Tetragonal MgIn2S4 from first principles

MgIn2S4 was derived from MgIn2Se4 (I-4) by replacing Se by S.

How was it computed?
Structure relaxed by r2SCAN in our DFT code. Also run on that structure: the hybrid HSE06 (our DFT code). Relaxed separately: PBEsol (our DFT code).

Computing times, on virtual CPUs of a shared AMD EPYC server
Method | k-points | One run
r2SCAN (our DFT code) | 6×6×6 | 50 s on 1 CPU
PBEsol (our DFT code) | 6×6×6 | 26 s on 1 CPU
r2SCAN+D3(BJ) (our DFT code) | 6×6×6 | 34 s on 1 CPU
r2SCAN50 (VASP) | 4×4×4 | not given
HSE06 (our DFT code) | 4×4×4 | 76 s on 1 CPU
One run is the wall time to compute the 7-atom cell from scratch, at fixed geometry with those k-points, plus any analysis of its bands, orbitals and charges, which differs between methods.

The formation energy's elemental references include the S8 molecule.

Where are the atoms?
data_MgIn2S4
_symmetry_space_group_name_H-M 'I-4'
_symmetry_Int_Tables_number 82
_cell_length_a 5.654
_cell_length_b 5.654
_cell_length_c 11.187
_cell_angle_alpha 90
_cell_angle_beta 90
_cell_angle_gamma 90
loop_
_atom_site_label
_atom_site_fract_x
_atom_site_fract_y
_atom_site_fract_z
Mg1 0 0 0
S1 0.2392 0.2577 0.1292
In1 0 0 0.5
In2 0.5 0 0.25

What is known of its stability?
At 0 K, r2SCAN finds no imaginary vibration at the zone centre.

What does the calculation predict?
Band gap (eV): r2SCAN gives 2.49, HSE06 gives 3.03, PBEsol gives 1.91
Formation energy (eV/atom): r2SCAN gives −1.027, PBEsol gives −0.816
Volume per atom (Å³): r2SCAN gives 25.54, PBEsol gives 24.80
Mean static permittivity: r2SCAN gives 7.9, PBEsol gives 8.7
Bulk modulus (GPa): PBEsol gives 30

In r2SCAN the gap is direct; the valence edge is mainly S p; the conduction edge is mainly In s, S p and S s. r2SCAN50 typically makes a semiconductor's gap 2.2 eV too wide. The hybrid r2SCAN50 in the program VASP disagrees on the band gap, giving 5.54 eV. HLE17 in the program VASP has no result, as it failed a test of convergence.

What has been measured?
A sample of this composition has been made, with a cell that fits Fd-3m (quoted by Brik et al., 2014).